Relaxed structures: In2PAs

One point defect at a time was put into In2PAs: P-on-As antisite; In-on-As antisite; P-on-In antisite. The perfect cell has 32 atoms. Its lattice was held, and the atoms relaxed.

A neutral P-on-As antisite in In2PAs (I-42d), 32-atom cell, relaxed in PBEsol (VASP):
{"group": "I-4", "cell": {"a": 8.463, "c": 23.917}, "sites": [["As", "2a", 0, 0, 0], ["As", "2b", 0, 0, 0.5], ["As", "2c", 0, 0.5, 0.25], ["As", "8g", 0.2487, 0.7489, 0.6255], ["In", "8g", 0.0052, 0.2497, 0.6892], ["In", "8g", 0.0056, 0.7435, 0.9378], ["In", "8g", 0.0057, 0.2439, 0.1874], ["In", "8g", 0.0059, 0.7459, 0.4366], ["P", "2d", 0, 0.5, 0.75], ["P", "4e", 0, 0, 0.2501], ["P", "4f", 0, 0.5, 0.0012], ["P", "8g", 0.2483, 0.2515, 0.6256]]}

A neutral In-on-As antisite in In2PAs (I-42d), 32-atom cell, relaxed in PBEsol (VASP):
{"group": "I-4", "cell": {"a": 8.463, "c": 23.917}, "sites": [["As", "2a", 0, 0, 0], ["As", "2b", 0, 0, 0.5], ["As", "2c", 0, 0.5, 0.25], ["As", "8g", 0.2462, 0.2528, 0.3759], ["In", "2d", 0, 0.5, 0.75], ["In", "8g", 0.0047, 0.7393, 0.4405], ["In", "8g", 0.0056, 0.2467, 0.1875], ["In", "8g", 0.0061, 0.7475, 0.936], ["In", "8g", 0.0068, 0.2322, 0.6838], ["P", "4e", 0, 0, 0.2489], ["P", "4f", 0, 0.5, 0.5043], ["P", "8g", 0.2445, 0.7462, 0.3763]]}

A neutral P-on-In antisite in In2PAs (I-42d), 32-atom cell, relaxed in PBEsol (VASP):
32
Lattice="5.9842 -5.9842 0 -5.9842 -5.9842 0 0 5.9842 -11.9584" pbc="T T T"
P -2.994 -2.99 -11.943
In -1.545 -4.499 -10.477
In -4.442 -1.456 -10.5
In 1.531 -1.524 -10.487
In -1.639 1.487 -10.523
P -3.013 0.006 -8.959
P 2.996 -0.03 -9.003
As -0.05 3.005 -9.042
As 0.011 -3.018 -8.941
In -1.496 -1.428 -7.474
In 4.488 -1.435 -7.474
In 1.473 1.432 -7.545
In 1.519 -4.552 -7.403
As -3.003 -3.018 -6.007
P 0.021 0.006 -5.989
P -0.004 -6.015 -5.945
As 3.042 -2.979 -5.906
In 1.462 -7.508 -4.461
In -1.447 -4.499 -4.471
In 4.631 -4.497 -4.425
In 1.45 -1.456 -4.448
As 2.999 -5.971 -2.986
P 0.002 -2.99 -3.005
As -3.022 -5.919 -2.878
P 0.123 -9.033 -2.846
In -1.485 -7.562 -1.479
P -4.488 -4.366 -1.495
In 1.496 -4.406 -1.495
In -1.507 -1.578 -1.511
As -5.954 -5.919 -0.111
P -3.115 -3.049 -0.143
As -0.007 -5.971 -0.004
